SrMn3V4O12 (C2/m)

The starting structure is that of CaMn3V4O12 (Im-3), with Ca replaced by Sr.

VASP relaxed the atoms and the lattice in PBE+U, with PBE PAW potentials (O, V_pv, Mn_pv, Sr_sv), a 520 eV cutoff, Gaussian smearing of 0.05 eV, U = 3.25 eV on V d, U = 3.9 eV on Mn d and 4×4×4 k-points along the computed cell's own vectors. r2SCAN was run once at that geometry, with no U, from the same starting spins. The spins are collinear and spin–orbit coupling is left out, so no moment has an orbital part. An atom's moment is the part within a sphere round it, so the atoms' moments needn't add up to the cell's. In a test, such moments on V to Ni lay typically 0.2 to 0.4 μB from measured ordered moments. In a test, a search of spin orders like the one below ended with antiparallel spins for three in four known antiferromagnets, and with parallel ones for seven in eight ferromagnets.

Computing times, on virtual CPUs of a shared server
Method | k-points | Work | Runs | Total CPU time
PBE+U (VASP) | 4×4×4 | 1 cell of 20 atoms, relaxed | 14 | 13 h
r2SCAN (VASP) | 4×4×4 | 1 cell of 20 atoms, fixed geometry | 1 | 54 min
A total includes any relaxation, mostly from another method's geometry, and further runs for band edges, spin states, other properties or references, whose cells and meshes can differ.

The PBE+U formation energy is against the pure elements, each relaxed by the same method but with no U on V or Mn. It includes the fitted corrections of Wang et al. (2021) that the Materials Project uses: −0.687 eV for each O, −1.700 eV for each V and −1.668 eV for each Mn. In a test on known compounds, such values lay typically 0.05 eV per atom from measured enthalpies, and over 0.18 in one case of ten. It doesn't show whether the crystal is stable against other compounds.

Net spin moment of the 20-atom cell: PBE+U gives 5.00 μB, r2SCAN gives 4.94 μB
Formation energy: PBE+U gives −2.454 eV/atom
Volume: PBE+U gives 10.86 Å³ per atom

In PBE+U the state given has antiparallel spins that don't cancel, and a gap at the computed k-points. Its spins started with sizes of 3 μB on V and 5 μB on Mn. The crystal was first relaxed from a start with parallel spins, and two other patterns of signs were then tried at that geometry. The lower lay 65 meV per atom of Mn or V below the first state, so it was relaxed in its turn and is the one given. The first had parallel spins, with a net moment of 19.00 μB for this cell. An order that wasn't tried may lie lower. The relaxation kept the symmetry of the atoms and their starting spins. Any distortions of under 0.02 Å were then averaged out. The crystal started in the space group Im-3 and ended in C2/m. That change may belong to this one state at 0 K, and need not be seen in a sample.

The crystal is monoclinic, C2/m (No. 12), with a = 10.664 Å, b = 7.606 Å, c = 7.463 Å, β = 134.1°. These and the sites are of the conventional cell, and the computed one has 20 atoms.

Element | Site | Position | Spin moment in PBE+U (μB) | Spin moment in r2SCAN (μB)
O | 8j | 0.5000, 0.1858, 0.1838 | −0.06 | −0.05
O | 4i | 0.1765, 0, 0.4853 | −0.04 | −0.02
O | 4i | 0.8232, 0, 0.1317 | −0.05 | −0.03
O | 8j | 0.2968, 0.1868, 0.3088 | 0.04 | 0.05
V | 4e | 1/4, 1/4, 0 | 1.80 | 1.67
V | 4f | 1/4, 1/4, 1/2 | −1.03 | −1.03
Mn | 2b | 0, 1/2, 0 | 4.00 | 3.91
Mn | 2c | 0, 0, 1/2 | 4.03 | 3.93
Mn | 2d | 0, 1/2, 1/2 | −4.54 | −4.37
Sr | 2a | 0, 0, 0 | 0.01 | 0.01